Relaxed structures: Ta3WS8

Biaxial strain was applied to Ta3WS8 in the (010) plane. Positive strain is tensile. Indices refer to the conventional cell of the ordered crystal (Imm2). On the hexagonal axes of the simpler crystal in which Ta and W aren't told apart, (010) is of the type {0001}. The atoms and the rest of the lattice relaxed, so that the only stress is the imposed one.

Ta3WS8 (Imm2), relaxed in PBE+D3(BJ) (VASP):
{"group": "Imm2", "cell": {"a": 3.269, "b": 23.479, "c": 5.664}, "sites": [["S", "4d", 0, 0.0653, 0.3372], ["S", "4d", 0, 0.1829, 0.6665], ["S", "4d", 0, 0.3173, 0.667], ["S", "4d", 0, 0.4335, 0.3288], ["Ta", "2a", 0, 0, 0.9961], ["Ta", "4d", 0, 0.2499, 0.0002], ["W", "2b", 0, 0.5, 0.0021]]}

Ta3WS8 (Imm2), -2.4% biaxial strain in the (010) plane, relaxed in PBE+D3(BJ) (VASP):
{"group": "Imm2", "cell": {"a": 3.19, "b": 23.626, "c": 5.528}, "sites": [["S", "4d", 0, 0.0661, 0.3368], ["S", "4d", 0, 0.1822, 0.6665], ["S", "4d", 0, 0.318, 0.667], ["S", "4d", 0, 0.4327, 0.3292], ["Ta", "2a", 0, 0, 0.9965], ["Ta", "4d", 0, 0.2499, 0.0002], ["W", "2b", 0, 0.5, 0.0018]]}

Ta3WS8 (Imm2), -1.2% biaxial strain in the (010) plane, relaxed in PBE+D3(BJ) (VASP):
{"group": "Imm2", "cell": {"a": 3.229, "b": 23.557, "c": 5.596}, "sites": [["S", "4d", 0, 0.0657, 0.6631], ["S", "4d", 0, 0.1826, 0.3335], ["S", "4d", 0, 0.3176, 0.333], ["S", "4d", 0, 0.4331, 0.671], ["Ta", "2a", 0, 0, 0.0038], ["Ta", "4d", 0, 0.2499, 0.9997], ["W", "2b", 0, 0.5, 0.998]]}

Ta3WS8 (Imm2), +1.2% biaxial strain in the (010) plane, relaxed in PBE+D3(BJ) (VASP):
{"group": "Imm2", "cell": {"a": 3.308, "b": 23.392, "c": 5.731}, "sites": [["S", "4d", 0, 0.065, 0.6626], ["S", "4d", 0, 0.1832, 0.3335], ["S", "4d", 0, 0.317, 0.3329], ["S", "4d", 0, 0.4338, 0.6714], ["Ta", "2a", 0, 0, 0.0039], ["Ta", "4d", 0, 0.2499, 0.9998], ["W", "2b", 0, 0.5, 0.9979]]}

Ta3WS8 (Imm2), +2.4% biaxial strain in the (010) plane, relaxed in PBE+D3(BJ) (VASP):
{"group": "Imm2", "cell": {"a": 3.347, "b": 23.282, "c": 5.799}, "sites": [["S", "4d", 0, 0.0647, 0.6622], ["S", "4d", 0, 0.1835, 0.3337], ["S", "4d", 0, 0.3167, 0.333], ["S", "4d", 0, 0.4341, 0.6715], ["Ta", "2a", 0, 0, 0.0038], ["Ta", "4d", 0, 0.2499, 0], ["W", "2b", 0, 0.5, 0.9978]]}

Ta3WS8 (Imm2), +2.4% biaxial strain in the (010) plane, other dimensions held, relaxed in PBE+D3(BJ) (VASP):
{"group": "Imm2", "cell": {"a": 3.347, "b": 23.479, "c": 5.799}, "sites": [["S", "4d", 0, 0.0642, 0.662], ["S", "4d", 0, 0.184, 0.3337], ["S", "4d", 0, 0.3162, 0.3331], ["S", "4d", 0, 0.4346, 0.6714], ["Ta", "2a", 0, 0, 0.0037], ["Ta", "4d", 0, 0.2499, 0.0001], ["W", "2b", 0, 0.5, 0.9977]]}
